Relaxed structures: GaAl2N2P

In GaAl2N2P, a fraction x of the Al atoms was replaced by Sc. Every composition used one cell of 12 atoms with 4 of these sites, and the atoms and the lattice relaxed.

GaAl2N2P (Cm), relaxed in r2SCAN (VASP):
{"group": "Cm", "cell": {"a": 17.632, "b": 3.367, "c": 5.512, "beta": 90.34}, "sites": [["Al", "2a", 0.1124, 0, 0.5343], ["Al", "2a", 0.2252, 0, 0.945], ["Al", "2a", 0.2921, 0.5, 0.5325], ["Al", "2a", 0.4293, 0, 0.526], ["Ga", "2a", 0.0553, 0.5, 0.9592], ["Ga", "2a", 0.3879, 0.5, 0.0238], ["N", "2a", 0.1154, 0, 0.8697], ["N", "2a", 0.2802, 0.5, 0.8731], ["N", "2a", 0.3893, 0.5, 0.4014], ["N", "2a", 0.4381, 0, 0.8789], ["P", "2a", 0.0472, 0.5, 0.3713], ["P", "2a", 0.2276, 0, 0.3646]]}

GaAl2N2P (Cm), relaxed in PBEsol (VASP):
{"group": "Cm", "cell": {"a": 17.637, "b": 3.362, "c": 5.515, "beta": 90.44}, "sites": [["Al", "2a", 0.1122, 0, 0.5353], ["Al", "2a", 0.2254, 0, 0.943], ["Al", "2a", 0.2925, 0.5, 0.5335], ["Al", "2a", 0.429, 0, 0.5266], ["Ga", "2a", 0.0551, 0.5, 0.9573], ["Ga", "2a", 0.3883, 0.5, 0.025], ["N", "2a", 0.115, 0, 0.8718], ["N", "2a", 0.2808, 0.5, 0.8749], ["N", "2a", 0.3895, 0.5, 0.3994], ["N", "2a", 0.4381, 0, 0.8801], ["P", "2a", 0.0468, 0.5, 0.3695], ["P", "2a", 0.2273, 0, 0.3638]]}

Ga2ScAl3N4P2 (Cm), relaxed in PBEsol (VASP):
{"group": "Cm", "cell": {"a": 17.631, "b": 3.454, "c": 5.631, "beta": 90.97}, "sites": [["Al", "2a", 0.1129, 0, 0.4585], ["Al", "2a", 0.2255, 0, 0.0585], ["Al", "2a", 0.2889, 0.5, 0.4742], ["Ga", "2a", 0.056, 0.5, 0.0366], ["Ga", "2a", 0.3879, 0.5, 0.9721], ["N", "2a", 0.1155, 0, 0.1281], ["N", "2a", 0.2802, 0.5, 0.1342], ["N", "2a", 0.3852, 0.5, 0.622], ["N", "2a", 0.4401, 0, 0.0949], ["P", "2a", 0.054, 0.5, 0.6295], ["P", "2a", 0.2281, 0, 0.6411], ["Sc", "2a", 0.4257, 0, 0.4703]]}

GaScAlN2P (Cm), relaxed in PBEsol (VASP):
{"group": "Cm", "cell": {"a": 18.257, "b": 3.53, "c": 5.55, "beta": 91.48}, "sites": [["Al", "2a", 0.1081, 0, 0.4578], ["Al", "2a", 0.294, 0.5, 0.4742], ["Ga", "2a", 0.0501, 0.5, 0.0424], ["Ga", "2a", 0.3903, 0.5, 0.9771], ["N", "2a", 0.105, 0, 0.1241], ["N", "2a", 0.291, 0.5, 0.1302], ["N", "2a", 0.3865, 0.5, 0.6217], ["N", "2a", 0.4402, 0, 0.0969], ["P", "2a", 0.0542, 0.5, 0.6292], ["P", "2a", 0.2271, 0, 0.6073], ["Sc", "2a", 0.2262, 0, 0.0836], ["Sc", "2a", 0.4272, 0, 0.4754]]}

Ga2Sc3AlN4P2 (Cm), unstable to distortion according to a learned potential, relaxed in PBEsol (VASP):
{"group": "Cm", "cell": {"a": 18.939, "b": 3.568, "c": 5.518, "beta": 91.94}, "sites": [["Al", "2a", 0.2968, 0.5, 0.4667], ["Ga", "2a", 0.0482, 0.5, 0.0599], ["Ga", "2a", 0.39, 0.5, 0.9724], ["N", "2a", 0.1084, 0, 0.1144], ["N", "2a", 0.2923, 0.5, 0.1216], ["N", "2a", 0.3856, 0.5, 0.6168], ["N", "2a", 0.4384, 0, 0.0965], ["P", "2a", 0.0427, 0.5, 0.645], ["P", "2a", 0.2348, 0, 0.6009], ["Sc", "2a", 0.1093, 0, 0.4768], ["Sc", "2a", 0.2292, 0, 0.0749], ["Sc", "2a", 0.4242, 0, 0.4741]]}
